Computed properties of CaGa2Sb (P4/mmm)

This crystal was modelled from CaIn2Bi (P4/mmm) by replacing Bi by Sb, then replacing In by Ga.

How was it computed?
r2SCAN: meta-GGA DFT (our DFT code), gave the structure
HSE06: hybrid DFT (our DFT code), relaxed for itself
PBEsol: plane-wave DFT (GPAW), relaxed for itself
SevenNet-l3i5: machine-learned potential, relaxed for itself

Computing times, on virtual CPUs of a shared AMD EPYC server
Method | k-points | One run
r2SCAN (our DFT code) | 9×9×8 | 31 s on 1 CPU
r2SCAN (VASP) | 9×9×8 | not given
PBEsol (GPAW) | 9×9×8 | not given
r2SCAN+SOC (our DFT code) | 9×9×8 | 62 s on 1 CPU
HSE06 (our DFT code) | 7×7×7 | 69 s on 4 CPUs
SevenNet-l3i5 | n/a | under 1 s on 1 CPU
One run is the wall time to compute the 4-atom cell from scratch, at fixed geometry with those k-points, plus any analysis of its bands, orbitals and charges, which differs between methods.

A machine-learned potential finds that this structure, once disturbed, distorts and gains at least 10 meV per atom. The Fermi velocity is from interpolated bands, which at times puts it 10 to 20% too low. HSE06 tends to make a metal's bands too wide and its moments too large, so a GGA is often nearer to measurement. The density of states is a broadened average over interpolated bands, and can be 20% or more from the value at the Fermi level itself.

What does the calculation predict?
Property | Method and value
Formation energy (eV/atom) | r2SCAN gives −0.384, HSE06 gives −0.385, PBEsol gives −0.422, SevenNet-l3i5 gives −0.403
Volume per atom (Å³) | r2SCAN gives 22.95, HSE06 gives 23.29, PBEsol gives 22.17, SevenNet-l3i5 gives 23.93
Bulk modulus (GPa) | HSE06 gives 43, SevenNet-l3i5 gives 43
Density of states at E_F (states/eV per atom) | r2SCAN gives 0.39, HSE06 gives 0.38, PBEsol gives 0.42
Highest phonon at Γ (cm⁻¹) | SevenNet-l3i5 gives 155
Mean Fermi velocity (10⁵ m/s) | r2SCAN gives 7.4, HSE06 gives 7.1, PBEsol gives 6.9

It has no band gap in r2SCAN. It has none in HSE06 either.

What is known of its stability?
At 0 K, optPBE-vdW in the program VASP finds it unstable, with imaginary vibration at the zone centre (down to 45i cm⁻¹).

Where are the atoms?
Tetragonal, P4/mmm (No. 123), with a = 4.491 Å, c = 4.553 Å
Ca 1a (0, 0, 0)
Ga 2e (0, 1/2, 1/2)
Sb 1c (1/2, 1/2, 0)